Computed properties of Ti2ZrS5Se (P3m1)

Ti2ZrS5Se was modelled from Hf2ZrS5Se (P3m1; itself made from HfS2 by substitution) by replacing Hf by Ti.

How was it computed?
We optimised the atoms and lattice with plane-wave PBE+D3(BJ) in GPAW, keeping the symmetry.

Computing times, on virtual CPUs of a shared server
Method | k-points | One run
PBE+D3(BJ) (GPAW) | 11×11×2 | 4.3 min on 2 CPUs
One run is the wall time to compute the 9-atom cell from scratch, at fixed geometry with those k-points, plus any analysis of its bands, orbitals and charges, which differs between methods.

The density of states is a broadened average over interpolated bands, and can be 20% or more from the value at the Fermi level itself. The orbitals' densities at the program's own Fermi level add up to more than the PBE+D3(BJ) density of states. Two such values in three are over 10% too low, and some by half. The formation energy's elemental references include the S8 molecule.

Where are the atoms?
{"space_group": "P3m1 (No. 156)", "abc_angstrom": [3.478, 3.478, 16.898], "angles": [90, 90, 120], "sites": [["S", "1c", 0.6667, 0.3333, 0.2465], ["S", "1c", 0.6667, 0.3333, 0.5872], ["S", "1b", 0.3333, 0.6667, 0.4277], ["S", "1c", 0.6667, 0.3333, 0.9098], ["S", "1b", 0.3333, 0.6667, 0.7508], ["Se", "1b", 0.3333, 0.6667, 0.0833], ["Zr", "1a", 0, 0, 0.3373], ["Ti", "1a", 0, 0, 0.9885], ["Ti", "1a", 0, 0, 0.6689]]}

What does the calculation predict?
Property | PBE+D3(BJ)
Formation energy (eV/atom) | −1.445
Volume per atom (Å³) | 19.67
Density of states at E_F (states/eV per atom) | 0.13

It has no band gap in PBE+D3(BJ), and the states at the Fermi level are mainly Ti d and S p.